Crystal record: Mn2FeCoPd4B4 (Amm2)

This crystal was derived from MnCoNi2B2 (Fmm2; itself made from Ni2B by substitution) by replacing 50% of the Co by Fe in an ordered pattern, then replacing Ni by Pd.

How was it computed?
VASP relaxed the cell in PBEsol, with PBE PAW potentials (B, Mn_pv, Fe, Co, Pd), a 520 eV cutoff, Gaussian smearing of 0.1 eV. A copy was also relaxed with the machine-learned potential MACE-MPA-0.

Computing times, on virtual CPUs of a shared server
Method | k-points | One run
PBEsol (VASP) | 8×7×7 | 3 min on 12 CPUs
MACE-MPA-0 | n/a | under 1 s on 1 CPU
One run is the wall time to compute the 12-atom cell from scratch, at fixed geometry with those k-points, plus any analysis of its bands, orbitals and charges, which differs between methods.

The density of states is a broadened average over interpolated bands, and can be 20% or more from the value at the Fermi level itself. The formation energy's elemental references include antiferromagnetic fcc Mn. The spins were started parallel, and another order may lie lower.

What does the calculation predict?
Method | Formation energy (eV/atom) | Spin moment per atom (μB) | Volume per atom (Å³) | Density of states within 0.4 eV of E_F (states/eV per atom)
PBEsol | −0.090 | 0.67 | 10.42 | 0.67
MACE-MPA-0 | −0.073 | n/a | 10.83 | n/a

It has no band gap in PBEsol.

What is known of its stability?
At 0 K, MACE-MPA-0 finds it unstable, with imaginary vibration at the zone centre (down to 62i cm⁻¹).

Where are the atoms?
The crystal is orthorhombic (Amm2). Its primitive cell in fractional coordinates:
a, b, c = 4.534, 5.252, 5.252 Å; α, β, γ = 89.65°, 90°, 90°
B 0.2259 0.4926 0.0012
B 0.7741 0.9988 0.5074
B 0.7741 0.4926 0.0012
B 0.2259 0.9988 0.5074
Mn 0.5 0.8303 0.1697
Mn 0 0.3323 0.6677
Fe 0.5 0.1842 0.8158
Co 0 0.6694 0.3306
Pd 0.5 0.6787 0.6667
Pd 0 0.1637 0.1746
Pd 0.5 0.3333 0.3213
Pd 0 0.8254 0.8363